Relaxed structures: Nb

Hydrostatic pressure was applied to Nb. The atoms and the lattice relaxed at each pressure.

Nb (Im-3m), relaxed in revTPSS (VASP):
{"group": "Im-3m", "cell": {"a": 3.285}, "sites": [["Nb", "2a", 0, 0, 0]]}

Nb (Im-3m), at 3 GPa, relaxed in PBEsol (VASP):
{"group": "Im-3m", "cell": {"a": 3.254}, "sites": [["Nb", "2a", 0, 0, 0]]}

Nb (Im-3m), at 6 GPa, relaxed in PBEsol (VASP):
{"group": "Im-3m", "cell": {"a": 3.238}, "sites": [["Nb", "2a", 0, 0, 0]]}

Nb (Im-3m), at 9 GPa, relaxed in PBEsol (VASP):
{"group": "Im-3m", "cell": {"a": 3.222}, "sites": [["Nb", "2a", 0, 0, 0]]}

Nb (Im-3m), at 12 GPa, relaxed in PBEsol (VASP):
{"group": "Im-3m", "cell": {"a": 3.208}, "sites": [["Nb", "2a", 0, 0, 0]]}

Nb (Im-3m), at 12 GPa, relaxed in LDA (GPAW):
{"group": "Im-3m", "cell": {"a": 3.182}, "sites": [["Nb", "2a", 0, 0, 0]]}

Nb (Im-3m), at 12 GPa, relaxed in revTPSS (VASP):
{"group": "Im-3m", "cell": {"a": 3.222}, "sites": [["Nb", "2a", 0, 0, 0]]}
